Relaxed structures: HfAl3

In HfAl3, a fraction x of the Hf atoms was replaced by Nb. Every composition used one cell of 8 atoms with 2 of these sites, and the atoms and the lattice relaxed.

HfAl3 (Fmmm), relaxed in PBEsol (VASP):
{"group": "Fmmm", "cell": {"a": 5.534, "b": 5.535, "c": 8.846}, "sites": [["Al", "4b", 0, 0, 0.5], ["Al", "8f", 0.25, 0.25, 0.25], ["Hf", "4a", 0, 0, 0]]}

HfAl3 (Fmmm), relaxed in PBE (GPAW):
{"group": "Fmmm", "cell": {"a": 5.586, "b": 5.587, "c": 8.923}, "sites": [["Al", "4b", 0, 0, 0.5], ["Al", "8f", 0.25, 0.25, 0.25], ["Hf", "4a", 0, 0, 0]]}
